Relaxed structures: MnFe2NiB2

In MnFe2NiB2, one Ni atom in 6 was replaced by Li or Cu. All runs used one cell of 36 atoms, in which the atoms and the lattice relaxed.

MnFe2NiB2 (Fmm2), spin-polarized, relaxed in r2SCAN:
{"group": "Fmm2", "cell": {"a": 4.233, "b": 7.225, "c": 7.228}, "sites": [["B", "8b", 0.25, 0.25, 0.2527], ["Fe", "8c", 0, 0.1676, 0.0016], ["Mn", "4a", 0, 0, 0.6629], ["Ni", "4a", 0, 0, 0.3287]]}

Li substituting for Ni in MnFe2NiB2 (Fmm2), 1 in 6, spin-polarized, relaxed in r2SCAN:
{"group": "Amm2", "cell": {"a": 7.253, "b": 12.725, "c": 7.19}, "sites": [["B", "8f", 0.2433, 0.0918, 0.5837], ["B", "8f", 0.2491, 0.081, 0.0795], ["B", "8f", 0.2507, 0.2484, 0.5819], ["Fe", "4c", 0.1682, 0, 0.3354], ["Fe", "4c", 0.3325, 0, 0.826], ["Fe", "8f", 0.1659, 0.1675, 0.8345], ["Fe", "8f", 0.3322, 0.1656, 0.3314], ["Li", "2b", 0.5, 0, 0.4986], ["Mn", "2a", 0, 0, 0.6702], ["Mn", "2b", 0.5, 0, 0.1674], ["Mn", "4d", 0, 0.1667, 0.1691], ["Mn", "4e", 0.5, 0.1639, 0.6689], ["Ni", "2a", 0, 0, 0.0051], ["Ni", "4d", 0, 0.167, 0.5034], ["Ni", "4e", 0.5, 0.1677, 0.0045]]}

Li substituting for Ni in MnFe2NiB2 (Fmm2), 1 in 6, spin-polarized, relaxed in PBEsol:
{"group": "Amm2", "cell": {"a": 7.111, "b": 12.507, "c": 7.028}, "sites": [["B", "8f", 0.246, 0.0855, 0.5839], ["B", "8f", 0.2505, 0.083, 0.0831], ["B", "8f", 0.2506, 0.2495, 0.584], ["Fe", "4c", 0.1633, 0, 0.3335], ["Fe", "4c", 0.3366, 0, 0.8273], ["Fe", "8f", 0.1632, 0.1668, 0.8347], ["Fe", "8f", 0.3363, 0.1661, 0.3346], ["Li", "2b", 0.5, 0, 0.4945], ["Mn", "2a", 0, 0, 0.6677], ["Mn", "2b", 0.5, 0, 0.1666], ["Mn", "4d", 0, 0.1665, 0.1678], ["Mn", "4e", 0.5, 0.1634, 0.6659], ["Ni", "2a", 0, 0, 0.9999], ["Ni", "4d", 0, 0.1672, 0.5001], ["Ni", "4e", 0.5, 0.167, 0.0006]]}

Cu substituting for Ni in MnFe2NiB2 (Fmm2), 1 in 6, spin-polarized, relaxed in r2SCAN:
{"group": "Amm2", "cell": {"a": 7.238, "b": 12.727, "c": 7.222}, "sites": [["B", "8f", 0.2452, 0.09, 0.5828], ["B", "8f", 0.2492, 0.0818, 0.0796], ["B", "8f", 0.2501, 0.2484, 0.5816], ["Cu", "2b", 0.5, 0, 0.5017], ["Fe", "4c", 0.1681, 0, 0.3336], ["Fe", "4c", 0.3322, 0, 0.8288], ["Fe", "8f", 0.1666, 0.1674, 0.8339], ["Fe", "8f", 0.3325, 0.1659, 0.3308], ["Mn", "2a", 0, 0, 0.6698], ["Mn", "2b", 0.5, 0, 0.1654], ["Mn", "4d", 0, 0.1666, 0.1694], ["Mn", "4e", 0.5, 0.1666, 0.6718], ["Ni", "2a", 0, 0, 0.0042], ["Ni", "4d", 0, 0.1669, 0.5036], ["Ni", "4e", 0.5, 0.1675, 0.0047]]}

Cu substituting for Ni in MnFe2NiB2 (Fmm2), 1 in 6, spin-polarized, relaxed in PBEsol:
{"group": "Amm2", "cell": {"a": 7.099, "b": 12.556, "c": 7.052}, "sites": [["B", "8f", 0.246, 0.0869, 0.9177], ["B", "8f", 0.2497, 0.0832, 0.4158], ["B", "8f", 0.2501, 0.2496, 0.9169], ["Cu", "2b", 0.5, 0, 0.8302], ["Fe", "4c", 0.1636, 0, 0.6669], ["Fe", "4c", 0.3357, 0, 0.1638], ["Fe", "8f", 0.1632, 0.167, 0.1678], ["Fe", "8f", 0.3359, 0.1665, 0.6665], ["Mn", "2a", 0, 0, 0.0004], ["Mn", "2b", 0.5, 0, 0.4951], ["Mn", "4d", 0, 0.1664, 0.5012], ["Mn", "4e", 0.5, 0.1666, 0.002], ["Ni", "2a", 0, 0, 0.3332], ["Ni", "4d", 0, 0.1673, 0.8333], ["Ni", "4e", 0.5, 0.1671, 0.3338]]}
